Crystal record: FeCoNi2B4 (Pm)

The starting structure is that of FeB (Pnma), with 1/2 of the Fe replaced by Ni and 1/4 of the Fe replaced by Co in one ordered arrangement.

The DFT code relaxed the cell in LDA, with the DFT code's soft PAW datasets, plane waves to 420 eV, Gaussian smearing of 0.1 eV. A copy was also relaxed with the machine-learned potential SevenNet-l3i5.

Computing times, on virtual CPUs of a shared Intel Xeon (Granite Rapids) server
Method | k-points | One run
LDA | 9×11×7 | 2.7 min on 1 CPU
r2SCAN | 9×11×7 | 4.7 min on 1 CPU
SevenNet-l3i5 | n/a | under 1 s on 1 CPU
One run is the wall time to compute the 8-atom cell from scratch, at fixed geometry with those k-points, plus any analysis of its bands, orbitals and charges, which differs between methods.

The density of states is a broadened average over interpolated bands, and can be 20% or more from the value at the Fermi level itself. The properties listed below are for a state with no moment on Co, Fe or Ni.

The crystal is monoclinic (Pm). Its primitive cell in extended XYZ format, in Å:
8
Lattice="3.8535 0 0.0047 0 -2.9772 0 -0.0064 0 -5.2255" pbc="T T T"
B 3.378 -1.489 -5.002
B 0.477 0 -0.117
B 1.454 0 -2.839
B 2.394 -1.489 -2.485
Fe 1.446 -1.489 -4.29
Co 3.378 0 -3.527
Ni 2.397 0 -0.949
Ni 0.465 -1.489 -1.674

Method | Formation energy (eV/atom) | Volume per atom (Å³) | Bulk modulus (GPa) | Density of states at E_F (states/eV per atom)
LDA | −0.439 | 7.49 | n/a | 0.39
SevenNet-l3i5 | −0.324 | 8.01 | 263 | n/a

It has no band gap in LDA.

At 0 K, SevenNet-l3i5 finds no imaginary vibration in a supercell of 64 atoms.